Relaxed structures: Pt5Al

In Pt5Al, one Pt atom in 30 (site 1 of 3) was replaced by Co, Ni or Au. All runs used one cell of 36 atoms, in which the atoms and the lattice relaxed.

Co substituting for Pt (site 1 of 3) in Pt5Al (Cmmm), 1 in 30, spin-polarized, relaxed in r2SCAN:
{"group": "Cmmm", "cell": {"a": 11.672, "b": 11.704, "c": 7.821}, "sites": [["Al", "4l", 0, 0.5, 0.2522], ["Al", "8n", 0, 0.168, 0.2507], ["Co", "2a", 0, 0, 0], ["Pt", "2d", 0, 0, 0.5], ["Pt", "4g", 0.1734, 0.5, 0], ["Pt", "4h", 0.16, 0.5, 0.5], ["Pt", "4i", 0, 0.3418, 0], ["Pt", "4j", 0, 0.327, 0.5], ["Pt", "8o", 0.1536, 0, 0.245], ["Pt", "8p", 0.1571, 0.1658, 0], ["Pt", "8q", 0.1682, 0.1638, 0.5], ["Pt", "16r", 0.1601, 0.3332, 0.2485]]}

Co substituting for Pt (site 1 of 3) in Pt5Al (Cmmm), 1 in 30, spin-polarized, relaxed in PBEsol:
{"group": "Cmmm", "cell": {"a": 11.614, "b": 11.643, "c": 7.782}, "sites": [["Al", "4l", 0, 0.5, 0.252], ["Al", "8n", 0, 0.1667, 0.2485], ["Co", "2a", 0, 0, 0], ["Pt", "2d", 0, 0, 0.5], ["Pt", "4g", 0.1705, 0.5, 0], ["Pt", "4h", 0.1627, 0.5, 0.5], ["Pt", "4i", 0, 0.3383, 0], ["Pt", "4j", 0, 0.3292, 0.5], ["Pt", "8o", 0.1549, 0, 0.2455], ["Pt", "8p", 0.1596, 0.165, 0], ["Pt", "8q", 0.1674, 0.1646, 0.5], ["Pt", "16r", 0.1608, 0.3332, 0.2487]]}

Ni substituting for Pt (site 1 of 3) in Pt5Al (Cmmm), 1 in 30, spin-polarized, relaxed in r2SCAN:
{"group": "Cmmm", "cell": {"a": 11.657, "b": 11.692, "c": 7.826}, "sites": [["Al", "4l", 0, 0.5, 0.2526], ["Al", "8n", 0, 0.1673, 0.2493], ["Ni", "2a", 0, 0, 0], ["Pt", "2d", 0, 0, 0.5], ["Pt", "4g", 0.1725, 0.5, 0], ["Pt", "4h", 0.1617, 0.5, 0.5], ["Pt", "4i", 0, 0.3409, 0], ["Pt", "4j", 0, 0.3283, 0.5], ["Pt", "8o", 0.1533, 0, 0.2449], ["Pt", "8p", 0.1583, 0.1659, 0], ["Pt", "8q", 0.1677, 0.1642, 0.5], ["Pt", "16r", 0.1599, 0.3333, 0.2487]]}

Ni substituting for Pt (site 1 of 3) in Pt5Al (Cmmm), 1 in 30, spin-polarized, relaxed in PBEsol:
{"group": "Cmmm", "cell": {"a": 11.603, "b": 11.637, "c": 7.787}, "sites": [["Al", "4l", 0, 0.5, 0.2523], ["Al", "8n", 0, 0.1664, 0.2476], ["Ni", "2a", 0, 0, 0], ["Pt", "2d", 0, 0, 0.5], ["Pt", "4g", 0.1703, 0.5, 0], ["Pt", "4h", 0.1639, 0.5, 0.5], ["Pt", "4i", 0, 0.3379, 0], ["Pt", "4j", 0, 0.3302, 0.5], ["Pt", "8o", 0.1546, 0, 0.2453], ["Pt", "8p", 0.1606, 0.1654, 0], ["Pt", "8q", 0.167, 0.1649, 0.5], ["Pt", "16r", 0.1607, 0.3333, 0.2491]]}

Au substituting for Pt (site 1 of 3) in Pt5Al (Cmmm), 1 in 30, relaxed in r2SCAN:
{"group": "Cmmm", "cell": {"a": 11.69, "b": 11.74, "c": 7.865}, "sites": [["Al", "4l", 0, 0.5, 0.2498], ["Al", "8o", 0.1678, 0, 0.2547], ["Au", "2a", 0, 0, 0], ["Pt", "2d", 0, 0, 0.5], ["Pt", "4g", 0.167, 0.5, 0], ["Pt", "4h", 0.1697, 0.5, 0.5], ["Pt", "4i", 0, 0.3341, 0], ["Pt", "4j", 0, 0.3384, 0.5], ["Pt", "8n", 0, 0.1606, 0.2515], ["Pt", "8p", 0.1666, 0.1663, 0], ["Pt", "8q", 0.1656, 0.1675, 0.5], ["Pt", "16r", 0.167, 0.3418, 0.2498]]}

Au substituting for Pt (site 1 of 3) in Pt5Al (Cmmm), 1 in 30, relaxed in PBEsol:
{"group": "Cmmm", "cell": {"a": 11.642, "b": 11.686, "c": 7.823}, "sites": [["Al", "4l", 0, 0.5, 0.2498], ["Al", "8o", 0.1678, 0, 0.2541], ["Au", "2a", 0, 0, 0], ["Pt", "2d", 0, 0, 0.5], ["Pt", "4g", 0.167, 0.5, 0], ["Pt", "4h", 0.169, 0.5, 0.5], ["Pt", "4i", 0, 0.3339, 0], ["Pt", "4j", 0, 0.3376, 0.5], ["Pt", "8n", 0, 0.1613, 0.2515], ["Pt", "8p", 0.1667, 0.1665, 0], ["Pt", "8q", 0.1658, 0.1675, 0.5], ["Pt", "16r", 0.1669, 0.3408, 0.2498]]}
